Computed properties of LaScPd2InGa (P2/c)

This crystal was built from LaScPd2Ga2 (P-3m1) by making a 2 + 2 superlattice of Ga and In (11-20) planes.

We optimised the atoms and lattice with plane-wave r2SCAN in VASP, keeping the symmetry. For comparison we relaxed it with PBEsol (VASP) and the machine-learned potential PET-OMAD-S.

Computing times, on virtual CPUs of a shared Intel Xeon server
Method | k-points | One run
r2SCAN (VASP) | 5×4×4 | 7 min on 16 CPUs
PBEsol (VASP) | 5×4×4 | 4.4 min on 16 CPUs
PET-OMAD-S | n/a | under 1 s on 1 CPU
One run is the wall time to compute the 24-atom cell from scratch, at fixed geometry with those k-points, plus any analysis of its bands, orbitals and charges, which differs between methods.

The density of states is a broadened average over interpolated bands, and can be 20% or more from the value at the Fermi level itself. The k-mesh alone can make changes of about 3% in the density of states, so its trend here is hardly resolved.

The crystal is monoclinic, P2/c (No. 13), with a = 7.013 Å, b = 9.213 Å, c = 7.906 Å, β = 90.5°. Its sites are Sc 2f (1/2, 0.142, 1/4), 2f (1/2, 0.615, 1/4); In 4g (0.299, 0.123, 0.589); Ga 4g (0.299, 0.380, 0.082); Pd 4g (0.291, 0.138, 0.929), 4g (0.302, 0.382, 0.412); La 2e (0, 0.141, 1/4), 2e (0, 0.616, 1/4).

Method | Formation energy (eV/atom) | Volume per atom (Å³) | Bulk modulus (GPa) | Density of states within 0.4 eV of E_F (states/eV per atom)
r2SCAN | −0.854 | 21.29 | n/a | 0.64
PBEsol | −0.790 | 20.52 | n/a | 0.68
PET-OMAD-S | −0.795 | 20.60 | 83 | n/a

It has no band gap in r2SCAN.

At 0 K, PET-OMAD-S finds a vibration that is very soft or unstable.